Relaxed structures from a DFT study of interstitial Ar in Si2ON2 (Cmc21)

They can include metastable forms and reference structures, such as a clean host or a free molecule. Learned potentials proposed many of the starting structures, and made any amorphous part.

A periodic cell (ArN32O16Si32, charge -3, atomic moments summing to 0.3 μB), relaxed in r2SCAN:
81
Lattice="8.8846 -5.5009 0 -8.8846 -5.5009 0 0 -5.5009 -9.712" pbc="T T T"
O 4.426 -12.645 -9.561
O 0.014 -15.481 -9.504
O -0.043 -9.977 -9.506
N -2.523 -14.412 -9.014
N 2.408 -14.401 -9.013
N -6.753 -11.703 -8.97
N -2.157 -11.699 -8.97
N 1.963 -11.662 -8.998
N 6.889 -11.657 -8.999
N -2.437 -8.896 -9.013
N 2.492 -8.918 -9.011
O 4.425 -7.793 -7.931
Si -6.068 -9.032 -7.362
Si -2.845 -9.029 -7.363
Si 3.088 -8.951 -7.381
Si 5.764 -8.946 -7.384
Si -1.646 -11.843 -7.344
Si 1.554 -11.748 -7.331
O -4.456 -9.218 -7.307
Si 1.617 -6.346 -7.345
Si -1.584 -6.243 -7.333
O -0.036 -12.081 -7.168
O 0.005 -6.579 -7.173
O 4.428 -9.789 -6.8
N 2.421 -13.052 -6.567
N -6.928 -10.302 -6.573
N -1.984 -10.298 -6.573
N 1.938 -10.257 -6.603
N 6.918 -10.252 -6.605
N -2.451 -7.547 -6.569
N -2.413 -13.093 -6.469
N 2.38 -7.596 -6.467
Ar -4.455 -10.459 -5.052
Si -1.57 -10.176 -4.904
Si 1.584 -10.179 -4.947
Si 2.817 -7.484 -4.852
Si 6.039 -7.481 -4.852
Si -6.063 -7.429 -4.901
Si -2.851 -7.426 -4.902
Si -1.614 -4.675 -4.949
Si 1.541 -4.679 -4.904
O 0.001 -9.936 -4.679
O -4.458 -7.245 -4.701
O -0.03 -4.438 -4.682
O 4.428 -7.438 -4.571
N -1.991 -11.669 -4.114
N 1.985 -11.657 -4.134
N -6.541 -8.885 -4.112
N -2.372 -8.882 -4.112
N 2.384 -8.944 -4.078
N 6.474 -8.941 -4.078
N -2.017 -6.152 -4.136
N 1.962 -6.17 -4.113
Si -2.878 -9.052 -2.46
Si -7.263 -6.339 -2.45
Si -1.652 -6.336 -2.453
Si 1.531 -6.303 -2.454
Si 7.323 -6.3 -2.454
Si 2.848 -3.554 -2.46
O -4.457 -9.485 -2.422
Si 2.834 -9.076 -2.445
Si -2.864 -3.572 -2.446
O 0.02 -12.137 -2.255
O -0.051 -6.636 -2.259
O 4.428 -9.345 -2.24
N -1.945 -10.298 -1.702
N 1.956 -10.329 -1.69
N -6.321 -7.552 -1.72
N 2.449 -7.556 -1.71
N 6.403 -7.553 -1.711
N -2.596 -7.548 -1.723
N -1.985 -4.825 -1.69
N 1.916 -4.801 -1.702
Si -3.333 -7.44 -0.052
Si -5.582 -7.449 -0.048
Si 2.833 -7.41 -0.045
Si -7.275 -4.752 -0.011
Si -1.638 -4.748 -0.012
Si 1.569 -4.632 -0.012
Si 7.285 -4.628 -0.013
Si -2.865 -1.906 -0.046

A periodic cell (ArN32O16Si32, charge -1, atomic moments summing to 0.4 μB), relaxed in r2SCAN:
81
Lattice="8.8846 -5.5009 0 -8.8846 -5.5009 0 0 -5.5009 -9.712" pbc="T T T"
O -0.049 -15.381 -9.491
O 4.427 -12.665 -9.503
O 0.019 -9.879 -9.492
N -2.55 -14.431 -8.958
N 2.396 -14.426 -9.007
N -6.962 -11.722 -9.013
N -1.952 -11.722 -9.013
N 1.957 -11.683 -8.979
N 6.897 -11.683 -8.979
N -2.426 -8.924 -9.008
N 2.521 -8.931 -8.959
O -4.457 -12.272 -8.943
Si -6.058 -9.067 -7.363
Si -2.856 -9.067 -7.364
Si -1.607 -11.842 -7.343
Si 1.552 -11.832 -7.317
O -4.457 -9.278 -7.32
Si 2.863 -9.083 -7.297
Si 5.991 -9.083 -7.297
Si -1.583 -6.331 -7.317
Si 1.576 -6.341 -7.343
O -0.024 -12.134 -7.075
O -0.007 -6.634 -7.076
O 4.427 -9.41 -7.001
N 2.45 -13.087 -6.552
N -6.934 -10.324 -6.572
N -1.981 -10.323 -6.571
N -2.481 -7.586 -6.552
N -2.501 -13.08 -6.533
N 1.947 -10.338 -6.549
N 6.908 -10.337 -6.549
N 2.47 -7.579 -6.534
Ar -4.455 -10.447 -5.022
Si -1.579 -10.192 -4.895
Si 1.563 -10.212 -4.883
Si 2.831 -7.488 -4.863
Si 6.024 -7.488 -4.862
Si -6.058 -7.449 -4.879
Si -2.857 -7.449 -4.879
Si -1.593 -4.711 -4.883
Si 1.55 -4.692 -4.896
O -0.009 -9.934 -4.677
O -4.457 -7.227 -4.668
O -0.02 -4.434 -4.678
O 4.428 -7.437 -4.563
N -1.995 -11.691 -4.123
N 1.965 -11.688 -4.111
N 2.395 -8.955 -4.096
N 6.461 -8.954 -4.095
N -6.538 -8.899 -4.088
N -2.376 -8.899 -4.088
N -1.995 -6.187 -4.111
N 1.965 -6.19 -4.123
Si 1.57 -6.32 -2.452
Si 7.285 -6.32 -2.451
O -4.458 -9.431 -2.371
Si -2.879 -9.051 -2.444
Si 2.842 -9.095 -2.448
Si -7.317 -6.342 -2.436
Si -1.598 -6.342 -2.436
Si -2.872 -3.593 -2.448
Si 2.848 -3.551 -2.444
O -0.022 -12.144 -2.231
O 4.427 -9.426 -2.242
O -0.009 -6.644 -2.232
N -1.989 -10.319 -1.685
N 1.916 -10.325 -1.694
N 2.49 -7.57 -1.709
N 6.364 -7.57 -1.709
N -6.364 -7.548 -1.681
N -2.551 -7.548 -1.681
N -1.946 -4.823 -1.694
N 1.959 -4.819 -1.685
Si -3.107 -7.427 -0.001
Si 2.843 -7.438 -0.036
Si -7.361 -4.716 -0.026
Si -1.554 -4.716 -0.027
Si 1.601 -4.658 -0.011
Si 7.253 -4.658 -0.011
Si -2.874 -1.937 -0.036
Si 3.077 -1.926 -0.001

A periodic cell (ArN64O32Si64), relaxed in r2SCAN:
161
Lattice="-8.8846 0 9.712 8.8846 0 9.712 -8.8846 11.0019 0" pbc="T T T"
N -6.363 7.551 0.744
Si -2.86 1.916 2.424
Si -1.593 4.693 2.432
Si -6.005 7.416 2.42
Si -7.305 10.155 2.424
O -8.884 9.823 2.634
O -4.432 7.099 2.663
N -1.935 0.671 3.176
N 1.936 0.672 3.177
N -2.473 3.42 3.186
N -6.942 6.181 3.163
N -6.383 8.919 3.184
Si -1.569 0.82 4.849
Si 1.569 0.82 4.849
Si -5.99 3.577 4.84
Si -7.303 6.334 4.836
Si -2.848 3.568 4.855
Si -1.569 6.335 4.864
Si -11.754 9.078 4.852
Si -6.014 9.079 4.852
O 0 1.148 5.102
O -4.418 3.889 5.088
O -8.884 6.637 5.075
O -4.443 9.408 5.103
N -6.385 2.076 5.61
N -2.492 2.057 5.608
N 2.493 2.058 5.608
N -6.875 4.843 5.581
N -1.932 4.817 5.607
N -6.387 7.573 5.606
N -2.5 7.574 5.612
N -10.824 10.316 5.605
N -6.944 10.316 5.605
Si -7.29 4.694 7.235
Si -6.016 1.932 7.286
Si -2.868 1.917 7.279
Si 2.868 1.918 7.28
O -8.884 4.425 7.288
Si -1.569 4.672 7.28
Si 1.569 4.672 7.28
Si -11.75 7.425 7.277
Si -6.018 7.426 7.277
Si -2.873 7.423 7.282
Si -10.454 10.172 7.275
Si -7.314 10.172 7.276
Si -1.572 10.172 7.284
O -4.443 1.603 7.529
O 4.443 1.603 7.529
O 0 4.349 7.534
O -4.446 7.102 7.527
O -8.884 9.85 7.524
N -6.949 0.687 8.039
N -1.944 0.676 8.035
N 1.945 0.676 8.036
N -2.482 3.423 8.031
N 2.483 3.424 8.032
N -6.377 3.456 8.029
N -10.83 6.184 8.036
N -6.938 6.184 8.036
N -1.945 6.181 8.033
N 1.945 6.181 8.033
N -11.369 8.93 8.034
N -6.399 8.93 8.034
N -2.509 8.934 8.037
Ar -8.885 3.318 9.626
Si -7.288 0.766 9.724
Si -1.566 0.824 9.707
Si 1.566 0.825 9.707
Si 7.288 0.766 9.724
Si -5.975 3.579 9.71
Si -2.836 3.565 9.704
Si 2.838 3.566 9.705
Si 5.976 3.579 9.709
Si -10.478 6.318 9.715
Si -7.29 6.317 9.715
Si -1.57 6.327 9.706
Si 1.57 6.328 9.706
Si -14.86 9.057 9.707
Si -11.721 9.079 9.707
Si -6.047 9.08 9.708
Si -2.909 9.056 9.707
O 0 1.165 9.944
O -4.405 3.869 9.945
O 4.406 3.87 9.945
O -13.291 9.382 9.942
O -4.477 9.382 9.942
O -8.884 0.82 10.024
O -8.884 6.543 9.956
O 0 6.667 9.95
N -6.394 2.06 10.457
N -2.486 2.059 10.463
N 2.487 2.06 10.463
N 6.394 2.059 10.457
N -1.919 4.81 10.454
N 1.92 4.811 10.455
N -10.961 4.864 10.506
N -6.807 4.864 10.506
N -11.342 7.588 10.475
N -6.427 7.588 10.474
N -2.522 7.551 10.456
N -15.739 10.294 10.488
N -10.809 10.321 10.465
N -6.96 10.322 10.465
N -2.03 10.294 10.487
Si -6.024 1.916 12.136
Si -2.873 1.92 12.132
Si 2.874 1.921 12.132
Si -7.291 4.693 12.145
Si -1.569 4.667 12.132
Si 1.57 4.667 12.132
Si -11.745 7.432 12.14
Si -6.024 7.433 12.14
Si -2.879 7.416 12.132
Si -10.454 10.179 12.141
Si -7.315 10.179 12.141
Si -1.579 10.155 12.136
O -8.884 4.398 12.327
O -4.448 1.6 12.373
O 4.448 1.6 12.374
O 0 4.337 12.393
O -4.452 7.099 12.375
O -8.884 9.854 12.395
N -1.947 0.685 12.895
N 1.948 0.685 12.895
N -6.41 3.421 12.899
N -2.509 3.433 12.883
N 2.51 3.433 12.883
N -10.829 6.194 12.91
N -6.939 6.195 12.91
N -1.943 6.18 12.875
N -11.383 8.942 12.896
N -6.386 8.943 12.897
N -2.501 8.919 12.896
Si -1.58 6.334 14.547
Si -1.573 0.834 14.567
Si 1.574 0.834 14.567
Si -6.036 3.569 14.568
Si -2.894 3.577 14.552
Si -7.314 6.335 14.577
Si -11.756 9.084 14.569
Si -6.012 9.085 14.569
O 0 1.157 14.81
O -4.465 3.889 14.8
O -8.884 6.664 14.827
O -4.44 9.409 14.815
N -2.499 2.076 15.322
N -6.952 4.817 15.32
N -2.01 4.843 15.293
N -6.384 7.575 15.324
N -2.496 7.573 15.318
N -10.829 10.325 15.324
N -6.939 10.325 15.324
Si -1.594 4.694 16.946
Si -2.868 1.932 16.998
Si -6.011 7.424 16.994
Si -7.312 10.172 16.996
O -4.438 7.102 17.238
O -8.884 9.839 17.231
N -2.507 3.456 17.741
N -6.374 8.935 17.749
N -1.936 0.686 17.751

A periodic cell (ArN64O32Si64, charge -3, atomic moments summing to 0.3 μB), relaxed in r2SCAN:
161
Lattice="-8.8846 0 9.712 8.8846 0 9.712 -8.8846 11.0019 0" pbc="T T T"
N -6.387 7.557 0.756
Si -2.842 1.935 2.389
Si -1.551 4.669 2.427
Si -6.023 7.421 2.429
Si -7.333 10.174 2.422
O -8.91 9.897 2.612
O -4.442 7.119 2.67
N -1.954 0.69 3.184
N 1.964 0.674 3.181
N -2.468 3.427 3.19
N -6.93 6.171 3.179
N -6.413 8.927 3.178
Ar -4.443 0.55 4.774
Si -1.544 0.809 4.854
Si 1.601 0.809 4.855
Si -6.045 3.561 4.863
Si -2.841 3.562 4.863
Si -7.3 6.327 4.853
Si -1.585 6.328 4.853
Si -11.719 9.003 4.898
Si -6.022 9.069 4.853
O -4.442 9.392 5.046
O 0.027 1.11 5.082
O -4.443 3.77 5.081
O -8.869 6.607 5.089
N 2.502 2.067 5.601
N -6.901 4.834 5.622
N -1.985 4.835 5.622
N -6.398 7.572 5.598
N -2.486 7.573 5.597
N -10.841 10.315 5.639
N -6.923 10.314 5.613
N -6.52 2.105 5.659
N -2.364 2.106 5.658
Si -6.043 1.934 7.3
Si -2.841 1.934 7.299
Si 2.864 1.919 7.279
Si -7.3 4.695 7.294
Si -1.586 4.696 7.294
Si 1.562 4.674 7.263
Si -11.742 7.405 7.299
Si -5.991 7.423 7.284
Si -2.894 7.423 7.283
Si -7.252 10.137 7.309
Si -1.632 10.139 7.307
Si -10.428 10.164 7.296
O -4.442 6.936 7.354
O -4.442 1.625 7.483
O 4.443 1.632 7.506
O -8.875 4.345 7.503
O -0.011 4.344 7.504
O -8.852 9.841 7.53
N 1.961 0.671 8.031
N 2.485 3.434 8.021
N -6.952 6.198 8.039
N -1.932 6.2 8.038
N -6.286 8.932 8.013
N -2.599 8.934 8.01
N -6.949 0.674 8.055
N -1.934 0.675 8.054
N -6.385 3.442 8.054
N -2.501 3.443 8.053
N -10.832 6.161 8.058
N 1.947 6.159 8.059
N -11.367 8.924 8.052
Si 1.647 0.738 9.723
Si 7.24 0.74 9.723
Si -7.346 0.809 9.722
Si -1.538 0.809 9.721
Si -11.744 3.575 9.693
Si -6.03 3.584 9.728
Si -2.855 3.585 9.728
Si 2.858 3.575 9.693
Si -10.44 6.318 9.719
Si 1.554 6.318 9.72
Si -7.276 6.378 9.732
Si -1.61 6.381 9.732
Si -5.558 9.041 9.696
Si -3.325 9.047 9.691
Si -14.904 9.068 9.717
Si -11.751 9.069 9.716
O 4.442 3.894 9.916
O -8.93 1.036 9.96
O 0.047 1.033 9.961
O -4.443 3.841 9.976
O -8.879 6.647 9.957
O -0.007 6.648 9.957
O -13.327 9.383 9.954
N 2.447 2.088 10.445
N 6.437 2.088 10.444
N -6.339 7.571 10.445
N -2.548 7.574 10.443
N -6.432 2.066 10.467
N -2.452 2.067 10.466
N -10.833 4.815 10.471
N -6.946 4.825 10.456
N -1.941 4.827 10.456
N 1.947 4.814 10.472
N -11.383 7.558 10.467
N -15.808 10.313 10.472
N -10.848 10.315 10.471
N -6.751 10.286 10.485
N -2.13 10.288 10.484
O -4.446 8.715 11.539
Si -6.025 1.935 12.133
Si -2.859 1.936 12.132
Si 2.841 1.934 12.102
Si -7.285 4.743 12.141
Si -1.602 4.746 12.141
Si 1.549 4.668 12.139
Si -11.746 7.422 12.14
Si -5.768 7.55 12.08
Si -3.122 7.553 12.078
Si -7.245 10.141 12.119
Si -1.64 10.142 12.118
Si -10.437 10.176 12.133
O 4.442 1.724 12.18
O -4.442 1.615 12.343
O -8.859 9.898 12.32
O -8.865 4.357 12.373
O -0.021 4.358 12.372
O -4.443 6.704 12.668
N -1.963 0.676 12.892
N 1.953 0.689 12.896
N -6.389 3.442 12.885
N -2.496 3.444 12.884
N 2.466 3.426 12.902
N -10.839 6.172 12.89
N -6.944 6.243 12.857
N -1.942 6.246 12.856
N -11.357 8.928 12.889
N -6.489 8.892 12.997
N -2.4 8.895 12.995
Si -7.319 6.325 14.508
Si -1.566 6.327 14.506
Si -1.601 0.811 14.567
Si 1.544 0.809 14.566
Si -6.017 3.584 14.555
Si -2.868 3.586 14.554
Si -6.052 9.002 14.611
Si -11.748 9.07 14.564
O -0.027 1.111 14.795
O -4.443 3.885 14.817
O -8.9 6.607 14.802
O -4.443 9.061 14.911
N -2.502 2.069 15.313
N -6.948 4.814 15.307
N -1.938 4.816 15.306
N -10.846 10.316 15.323
N -6.479 7.535 15.384
N -2.406 7.537 15.383
N -6.929 10.315 15.351
Si -2.863 1.921 16.99
Si -1.564 4.675 16.974
Si -6.028 7.403 17.012
Si -7.341 10.163 17.009
O -8.917 9.842 17.242
O -4.442 7.099 17.253
N -1.959 0.673 17.742
N -2.486 3.435 17.733
N -6.403 8.922 17.765

A periodic cell (ArN64O32Si64, charge -1, atomic moments summing to 0.4 μB), relaxed in r2SCAN:
161
Lattice="-8.8846 0 9.712 8.8846 0 9.712 -8.8846 11.0019 0" pbc="T T T"
N -6.392 7.567 0.751
Si -2.846 1.938 2.379
Si -1.572 4.676 2.426
Si -6.016 7.429 2.422
Si -7.321 10.171 2.425
O -4.442 7.11 2.662
O -8.894 9.862 2.67
N -1.945 0.692 3.167
N 1.958 0.676 3.177
N -2.48 3.43 3.184
N -6.926 6.182 3.178
N -6.394 8.932 3.18
Ar -4.445 0.565 4.763
Si -1.539 0.822 4.844
Si 1.602 0.815 4.852
Si -6.04 3.569 4.859
Si -2.845 3.57 4.859
Si -7.277 6.336 4.855
Si -1.608 6.336 4.854
Si -11.73 9.018 4.875
Si -6.014 9.082 4.853
O 0.03 1.123 5.082
O -4.442 3.784 5.089
O -8.851 6.627 5.092
O -4.442 9.42 5.071
N -6.524 2.114 5.648
N -2.36 2.115 5.648
N 2.52 2.062 5.603
N -6.9 4.843 5.624
N -1.986 4.844 5.624
N -6.382 7.585 5.613
N -2.502 7.585 5.613
N -10.84 10.314 5.608
N -6.929 10.318 5.614
Si -6.038 1.948 7.287
Si -2.847 1.948 7.287
Si 2.869 1.919 7.283
Si -7.296 4.699 7.295
Si -1.59 4.7 7.295
Si 1.558 4.67 7.283
Si -11.745 7.411 7.287
Si -5.996 7.444 7.293
Si -2.889 7.444 7.293
Si -10.458 10.174 7.282
Si -7.298 10.161 7.295
Si -1.587 10.162 7.294
O -4.442 7.013 7.443
O -4.443 1.646 7.463
O 4.442 1.6 7.539
O -8.869 4.355 7.524
O -0.017 4.356 7.524
O -8.884 9.854 7.521
N -6.917 0.677 8.045
N -1.967 0.677 8.045
N 1.934 0.686 8.025
N 2.493 3.435 8.023
N -10.821 6.174 8.047
N -6.942 6.21 8.048
N -1.943 6.211 8.048
N 1.936 6.174 8.047
N -11.386 8.93 8.039
N -6.327 8.96 8.039
N -2.559 8.961 8.039
N -6.384 3.451 8.056
N -2.502 3.452 8.056
Si -7.301 0.823 9.713
Si -1.583 0.824 9.713
Si 1.558 0.789 9.703
Si 7.326 0.79 9.703
Si -11.745 3.575 9.697
Si -6.014 3.591 9.725
Si -2.87 3.591 9.725
Si 2.86 3.575 9.697
Si -10.441 6.329 9.716
Si 1.556 6.328 9.716
Si -7.288 6.366 9.727
Si -1.597 6.366 9.727
Si -14.9 9.075 9.711
Si -11.753 9.075 9.711
Si -5.787 9.08 9.732
Si -3.097 9.081 9.732
O -8.87 1.138 9.946
O -0.015 1.138 9.946
O 4.442 3.878 9.934
O -4.442 3.91 9.981
O -8.873 6.664 9.97
O -0.011 6.664 9.97
O -13.327 9.393 9.957
N 2.432 2.082 10.437
N 6.452 2.082 10.438
N -6.954 10.283 10.43
N -1.931 10.284 10.43
N -6.381 2.071 10.466
N -2.503 2.072 10.466
N -10.83 4.822 10.465
N -6.941 4.832 10.47
N -1.944 4.833 10.469
N 1.945 4.821 10.465
N -11.377 7.567 10.463
N -6.347 7.577 10.49
N -2.536 7.578 10.491
O -4.442 9.756 10.496
N -15.817 10.317 10.468
N -10.837 10.318 10.468
Si -6.014 1.925 12.137
Si -2.871 1.925 12.137
Si 2.844 1.938 12.091
Si -7.311 4.68 12.138
Si -1.574 4.681 12.138
Si 1.571 4.676 12.138
Si -11.753 7.429 12.134
Si -10.449 10.172 12.137
Si -7.295 10.168 12.104
Si -1.59 10.168 12.105
O 4.442 1.711 12.157
Si -6.006 7.425 12.155
Si -2.879 7.425 12.155
O -4.442 1.605 12.387
O -8.884 4.354 12.382
O -0.001 4.354 12.382
O -4.442 7.083 12.448
O -8.876 9.862 12.382
N -1.958 0.677 12.888
N 1.944 0.692 12.878
N -6.387 3.433 12.893
N -2.498 3.434 12.893
N 2.48 3.43 12.895
N -10.843 6.182 12.89
N -6.949 6.182 12.903
N -1.935 6.183 12.903
N -11.375 8.933 12.892
N -6.39 8.933 12.913
N -2.495 8.933 12.914
Si -1.602 0.816 14.564
Si 1.538 0.822 14.556
Si -6.013 3.578 14.566
Si -2.871 3.578 14.566
Si -7.35 6.304 14.568
Si -1.534 6.305 14.568
Si -6.041 9.018 14.587
Si -11.755 9.083 14.564
O -0.031 1.124 14.794
O -4.442 3.923 14.811
O -8.918 6.626 14.804
O -4.443 9.068 14.898
N -2.52 2.063 15.315
N -6.962 4.8 15.321
N -1.923 4.8 15.321
N -10.841 10.319 15.325
N -6.93 10.314 15.32
N -6.476 7.543 15.353
N -2.409 7.543 15.353
Si -2.869 1.919 16.995
Si -1.558 4.67 16.995
Si -6.024 7.411 17
Si -7.312 10.173 16.994
O -4.442 7.081 17.212
O -8.886 9.853 17.233
N -1.933 0.687 17.737
N -2.494 3.435 17.735
N -6.383 8.93 17.751

A periodic cell (ArN32O16Si32, charge -2), relaxed in r2SCAN:
81
Lattice="8.8846 -5.5009 0 -8.8846 -5.5009 0 0 -5.5009 -9.712" pbc="T T T"
Si -7.254 -10.272 -9.695
Si -1.622 -10.271 -9.695
Si 1.572 -10.167 -9.696
Si 7.322 -10.167 -9.696
O 0.044 -15.473 -9.453
O 4.447 -12.64 -9.511
O -0.036 -9.969 -9.46
N -2.462 -14.443 -8.96
N -6.828 -11.764 -8.967
N -2.048 -11.763 -8.966
N 1.967 -11.712 -8.959
N 6.926 -11.711 -8.959
N 2.47 -8.944 -8.959
N 2.503 -14.469 -8.947
N -2.494 -8.967 -8.947
Si -1.585 -11.892 -7.334
Si 1.573 -11.842 -7.298
Ar -4.44 -11.627 -7.324
Si -6.036 -9.069 -7.273
Si -2.839 -9.068 -7.274
Si 2.852 -9.104 -7.324
Si 6.04 -9.103 -7.324
Si 1.594 -6.391 -7.334
Si -1.564 -6.341 -7.298
O -0.003 -12.115 -7.097
O 0.012 -6.612 -7.096
O 4.447 -9.333 -7.028
O -4.438 -9.11 -6.974
N -2.363 -13.167 -6.477
N 2.396 -13.109 -6.5
N -6.891 -10.376 -6.536
N -1.984 -10.375 -6.536
N 1.995 -10.376 -6.515
N 6.898 -10.375 -6.515
N 2.37 -7.667 -6.476
N -2.387 -7.608 -6.5
Si -1.584 -10.234 -4.869
Si 1.582 -10.233 -4.857
Si -6.024 -7.472 -4.853
Si -2.85 -7.471 -4.853
Si -1.573 -4.731 -4.858
Si 1.594 -4.733 -4.869
Si 2.845 -7.501 -4.846
Si 6.049 -7.5 -4.846
O -0.003 -9.927 -4.651
O 4.447 -7.217 -4.652
O -4.437 -7.15 -4.676
O 0.013 -4.425 -4.653
N -1.957 -11.73 -4.083
N 1.963 -11.728 -4.087
N -6.385 -8.989 -4.109
N -2.488 -8.988 -4.109
N 2.464 -8.987 -4.073
N 6.43 -8.987 -4.074
N -1.953 -6.226 -4.088
N 1.965 -6.23 -4.083
Si -2.869 -9.137 -2.424
Si 2.859 -9.123 -2.411
Si -7.257 -6.4 -2.402
Si -1.618 -6.399 -2.402
Si 1.548 -6.367 -2.414
Si 7.346 -6.367 -2.414
Si -2.85 -3.621 -2.412
Si 2.879 -3.637 -2.423
O 4.447 -4.056 -2.256
O 0.034 -12.207 -2.202
O 4.447 -9.335 -2.236
O -0.025 -6.705 -2.202
N -1.911 -10.36 -1.671
N 1.959 -10.371 -1.668
N -6.328 -7.638 -1.699
N -2.547 -7.637 -1.699
N 2.463 -7.615 -1.662
N 6.43 -7.615 -1.662
N -1.951 -4.87 -1.668
N 1.921 -4.861 -1.671
O -4.438 -6.09 -0.502
Si -5.581 -7.339 -0.089
Si -3.295 -7.338 -0.089
Si 2.864 -7.459 -0.001
Si -2.856 -1.957 -0.001

A periodic cell (ArN64O32Si64, charge -2), relaxed in r2SCAN:
161
Lattice="-8.8846 0 9.712 8.8846 0 9.712 -8.8846 11.0019 0" pbc="T T T"
N -6.378 7.582 0.762
Si -2.859 1.945 2.391
Ar -4.447 4.901 2.377
Si -6.039 7.478 2.439
Si -7.352 10.198 2.425
O -4.442 7.43 2.746
O -8.921 9.877 2.657
N -1.989 0.667 3.19
N 1.928 0.7 3.177
N -2.362 3.379 3.236
N -6.919 6.181 3.172
N -6.48 8.956 3.207
Si -1.588 0.821 4.846
Si -7.296 6.321 4.843
Si -1.589 6.321 4.842
Si 1.565 0.835 4.855
Si -6.039 3.552 4.861
Si -2.847 3.552 4.862
Si -11.752 9.075 4.851
Si -6.025 9.091 4.854
O -0.012 1.143 5.087
O -4.443 3.848 5.072
O -8.87 6.648 5.085
O -4.442 9.417 5.057
N -6.39 2.053 5.637
N -2.495 2.053 5.637
N 2.488 2.071 5.596
N -6.926 4.822 5.622
N -1.96 4.822 5.623
N -6.379 7.572 5.608
N -2.506 7.572 5.608
N -10.832 10.315 5.612
N -6.937 10.332 5.618
Si -6.018 1.923 7.301
Si -2.866 1.923 7.3
Si 2.879 1.927 7.281
Si -7.334 4.675 7.284
Si -1.55 4.675 7.284
Si 1.612 4.653 7.301
Si -11.744 7.426 7.28
Si -6.018 7.421 7.283
Si -2.866 7.421 7.283
Si -10.452 10.174 7.284
Si -7.307 10.194 7.294
Si -1.578 10.194 7.294
O 4.443 1.51 7.441
O -8.904 4.344 7.518
O 0.019 4.344 7.517
O -4.442 7.089 7.531
O -8.88 9.851 7.52
O -4.442 1.612 7.558
N -6.941 0.678 8.045
N -1.943 0.678 8.045
N 1.937 0.695 8.037
N -6.398 3.438 8.044
N -2.486 3.438 8.044
N 2.553 3.426 8.006
N -10.826 6.189 8.028
N -6.961 6.189 8.039
N -1.923 6.19 8.038
N 1.941 6.189 8.028
N -11.365 8.935 8.043
N -6.381 8.936 8.028
N -2.503 8.936 8.029
Si 3.3 3.728 9.616
Si 5.583 3.728 9.616
Si -7.325 0.831 9.715
Si -1.559 0.831 9.715
Si 1.607 0.892 9.725
Si 7.278 0.893 9.725
Si -6.017 3.582 9.712
Si -2.867 3.582 9.711
Si -10.519 6.28 9.722
Si -7.349 6.332 9.711
Si -1.536 6.333 9.711
Si 1.633 6.28 9.722
Si -14.902 9.084 9.71
Si -11.751 9.084 9.71
Si -6.023 9.086 9.704
Si -2.861 9.087 9.704
O -4.442 3.9 9.95
O -13.326 9.432 9.927
O -8.888 1.149 9.951
O 0.004 1.149 9.951
O -8.926 6.608 9.966
O 0.041 6.609 9.966
O -4.442 9.367 9.955
N -6.387 2.072 10.465
N -2.496 2.072 10.465
N 2.508 2.103 10.464
N 6.376 2.103 10.464
N -10.91 4.785 10.456
N -6.927 4.831 10.461
N -1.957 4.832 10.461
N 2.023 4.784 10.455
N -11.391 7.582 10.474
N -6.418 7.577 10.459
N -2.466 7.577 10.459
N -15.828 10.326 10.471
N -10.825 10.326 10.471
N -6.929 10.333 10.45
N -1.956 10.334 10.45
Si -6.017 1.932 12.139
Si -2.867 1.932 12.139
Si 2.858 1.944 12.103
Si -10.455 4.651 12.094
Si -7.3 4.685 12.131
Si -1.586 4.686 12.131
Si 1.568 4.651 12.094
Si -6.019 7.425 12.126
Si -2.866 7.425 12.126
Si -10.417 10.199 12.137
Si -7.274 10.189 12.122
Si -1.61 10.19 12.122
Si -11.73 7.478 12.152
O -8.87 4.389 12.35
O -4.442 7.09 12.341
O -4.442 1.598 12.382
O 4.442 1.714 12.436
O -0.016 4.39 12.35
O -8.848 9.877 12.369
N -1.927 0.7 12.889
N 1.99 0.666 12.902
N -6.38 3.444 12.89
N -2.505 3.444 12.89
N 2.359 3.379 12.948
N -10.851 6.181 12.884
N -6.932 6.188 12.895
N -1.953 6.189 12.895
N -6.372 8.931 12.886
N -2.512 8.931 12.885
N -11.288 8.955 12.919
Si -1.565 0.835 14.567
Si 1.589 0.821 14.559
Si -6.018 3.582 14.572
Si -2.866 3.582 14.572
Si -7.323 6.326 14.567
Si -1.561 6.327 14.567
Si -11.743 9.091 14.566
Si -6.017 9.075 14.563
O 0.013 1.143 14.799
O -4.442 3.905 14.797
O -8.899 6.648 14.796
O -4.442 9.394 14.809
N -2.488 2.071 15.309
N -6.947 4.822 15.316
N -1.937 4.823 15.316
N -6.409 7.575 15.317
N -2.476 7.575 15.317
N -10.832 10.333 15.331
N -6.937 10.314 15.325
Si -2.879 1.927 16.994
Si -1.612 4.653 17.013
Si -6.025 7.426 16.992
Si -7.317 10.174 16.996
O -4.442 7.192 17.164
O -8.89 9.851 17.232
N -1.936 0.696 17.749
N -2.553 3.426 17.719
N -6.404 8.935 17.755
O -4.443 4.993 18.944
